Relaxed structures: NbPt3

Hydrostatic pressure was applied to NbPt3. The atoms and the lattice relaxed at each pressure.

NbPt3 (P21/m), relaxed in SG4 (VASP):
{"group": "P2_1/m", "cell": {"a": 4.864, "b": 5.534, "c": 9.27, "beta": 100.68}, "sites": [["Nb", "2e", 0.1203, 0.25, 0.3774], ["Nb", "2e", 0.2876, 0.25, 0.8728], ["Pt", "2e", 0.1109, 0.75, 0.3758], ["Pt", "2e", 0.2923, 0.75, 0.8721], ["Pt", "4f", 0.2082, 0.0016, 0.123], ["Pt", "4f", 0.3804, 0.501, 0.6259]]}

NbPt3 (P21/m), at 5 GPa, relaxed in r2SCAN (VASP):
{"group": "P2_1/m", "cell": {"a": 4.87, "b": 5.539, "c": 9.292, "beta": 100.65}, "sites": [["Nb", "2e", 0.1202, 0.25, 0.3777], ["Nb", "2e", 0.2874, 0.25, 0.8727], ["Pt", "2e", 0.1093, 0.75, 0.3754], ["Pt", "2e", 0.2923, 0.75, 0.8719], ["Pt", "4f", 0.2084, 0.0016, 0.1228], ["Pt", "4f", 0.3806, 0.5009, 0.6259]]}

NbPt3 (P21/m), at 5 GPa, relaxed in PBEsol (VASP):
{"group": "P2_1/m", "cell": {"a": 4.841, "b": 5.506, "c": 9.227, "beta": 100.68}, "sites": [["Nb", "2e", 0.1203, 0.25, 0.3774], ["Nb", "2e", 0.2879, 0.25, 0.8729], ["Pt", "2e", 0.1108, 0.75, 0.3758], ["Pt", "2e", 0.2924, 0.75, 0.8721], ["Pt", "4f", 0.2081, 0.0015, 0.123], ["Pt", "4f", 0.3805, 0.5009, 0.6259]]}

NbPt3 (P21/m), at 5 GPa, relaxed in SG4 (VASP):
{"group": "P2_1/m", "cell": {"a": 4.837, "b": 5.503, "c": 9.219, "beta": 100.69}, "sites": [["Nb", "2e", 0.1203, 0.25, 0.3773], ["Nb", "2e", 0.2879, 0.25, 0.8729], ["Pt", "2e", 0.1116, 0.75, 0.3758], ["Pt", "2e", 0.2924, 0.75, 0.8722], ["Pt", "4f", 0.2081, 0.0015, 0.1231], ["Pt", "4f", 0.3805, 0.501, 0.6259]]}

NbPt3 (P21/m), at 10 GPa, relaxed in r2SCAN (VASP):
{"group": "P2_1/m", "cell": {"a": 4.844, "b": 5.51, "c": 9.241, "beta": 100.67}, "sites": [["Nb", "2e", 0.1202, 0.25, 0.3775], ["Nb", "2e", 0.2879, 0.25, 0.8728], ["Pt", "2e", 0.11, 0.75, 0.3755], ["Pt", "2e", 0.2925, 0.75, 0.8721], ["Pt", "4f", 0.2082, 0.0015, 0.1229], ["Pt", "4f", 0.3807, 0.5009, 0.6259]]}

NbPt3 (P21/m), at 10 GPa, relaxed in PBEsol (VASP):
{"group": "P2_1/m", "cell": {"a": 4.816, "b": 5.477, "c": 9.178, "beta": 100.69}, "sites": [["Nb", "2e", 0.1203, 0.25, 0.3772], ["Nb", "2e", 0.2882, 0.25, 0.873], ["Pt", "2e", 0.1114, 0.75, 0.3758], ["Pt", "2e", 0.2924, 0.75, 0.8723], ["Pt", "4f", 0.2081, 0.0015, 0.1231], ["Pt", "4f", 0.3805, 0.5009, 0.6259]]}

NbPt3 (P21/m), at 10 GPa, relaxed in SG4 (VASP):
{"group": "P2_1/m", "cell": {"a": 4.812, "b": 5.475, "c": 9.171, "beta": 100.69}, "sites": [["Nb", "2e", 0.1203, 0.25, 0.3772], ["Nb", "2e", 0.2882, 0.25, 0.873], ["Pt", "2e", 0.1121, 0.75, 0.3759], ["Pt", "2e", 0.2924, 0.75, 0.8723], ["Pt", "4f", 0.208, 0.0014, 0.1232], ["Pt", "4f", 0.3805, 0.5009, 0.6259]]}

NbPt3 (P21/m), at 15 GPa, relaxed in r2SCAN (VASP):
{"group": "P2_1/m", "cell": {"a": 4.82, "b": 5.483, "c": 9.195, "beta": 100.67}, "sites": [["Nb", "2e", 0.1202, 0.25, 0.3774], ["Nb", "2e", 0.2881, 0.25, 0.873], ["Pt", "2e", 0.1106, 0.75, 0.3755], ["Pt", "2e", 0.2925, 0.75, 0.8722], ["Pt", "4f", 0.2082, 0.0015, 0.123], ["Pt", "4f", 0.3807, 0.5009, 0.6258]]}

NbPt3 (P21/m), at 15 GPa, relaxed in PBEsol (VASP):
{"group": "P2_1/m", "cell": {"a": 4.793, "b": 5.451, "c": 9.134, "beta": 100.7}, "sites": [["Nb", "2e", 0.1203, 0.25, 0.3771], ["Nb", "2e", 0.2884, 0.25, 0.8731], ["Pt", "2e", 0.1119, 0.75, 0.3758], ["Pt", "2e", 0.2925, 0.75, 0.8724], ["Pt", "4f", 0.208, 0.0014, 0.1232], ["Pt", "4f", 0.3806, 0.5009, 0.6259]]}

NbPt3 (P21/m), at 15 GPa, relaxed in SG4 (VASP):
{"group": "P2_1/m", "cell": {"a": 4.789, "b": 5.449, "c": 9.127, "beta": 100.7}, "sites": [["Nb", "2e", 0.1203, 0.25, 0.3771], ["Nb", "2e", 0.2884, 0.25, 0.8731], ["Pt", "2e", 0.1125, 0.75, 0.3759], ["Pt", "2e", 0.2925, 0.75, 0.8724], ["Pt", "4f", 0.2079, 0.0014, 0.1233], ["Pt", "4f", 0.3806, 0.5009, 0.6259]]}
